NaLuC4 (Cm)

The starting structure is that of CaC2 (C2/m), with Ca replaced by equal parts of Na and Lu in one ordered arrangement.

Structure relaxed by PBEsol in the program VASP. Also run on that structure: the hybrid HSE06@PBE (GPAW) and r2SCAN (GPAW). Relaxed separately: the machine-learned potential PET-OMAD-S.

Computing times, on virtual CPUs of a shared server
Method | k-points | One run
PBEsol (VASP) | 7×7×4 | not given
r2SCAN (GPAW) | 7×7×4 | 3.4 min on 2 CPUs
HSE06@PBE (GPAW) | 4×4×2 | 71 s on 2 CPUs
PET-OMAD-S | n/a | under 1 s on 1 CPU
One run is the wall time to compute the 6-atom cell from scratch, at fixed geometry with those k-points, plus any analysis of its bands, orbitals and charges, which differs between methods.

The formation energy's elemental references include diamond-cubic C.

The crystal is monoclinic (Cm). Its primitive cell in fractional coordinates:
a, b, c = 4.245, 4.245, 6.72 Å; α, β, γ = 105.29°, 105.29°, 50.92°
C 0.9073 0.9073 0.4174
C 0.0735 0.0735 0.5199
C 0.5774 0.5774 0.9984
C 0.4404 0.4404 0.0657
Na 0.788 0.788 0.758
Lu 0.2135 0.2135 0.2407

Band gap (eV): PBEsol gives 2.09, HSE06@PBE gives 3.39, r2SCAN gives 2.52
Formation energy (eV/atom): PBEsol gives 0.323, PET-OMAD-S gives 0.409
Volume per atom (Å³): PBEsol gives 14.99, PET-OMAD-S gives 14.82
Harmonic-mean electron mass (m_e): PBEsol gives 0.849, r2SCAN gives 0.819
Harmonic-mean hole mass (m_e): PBEsol gives 3.44, r2SCAN gives 3.45
Highest TO phonon at Γ (cm⁻¹): PBEsol gives 1878, PET-OMAD-S gives 1846

In PBEsol the gap is indirect; the valence edge is mainly C p; the conduction edge is mainly C p and Lu d. Local-orbital PBE in the program CP2K disagrees on the harmonic-mean hole mass, giving 2.45 m_e.

At 0 K, PBEsol finds it unstable against strain. In PBEsol it is unstable against its elements.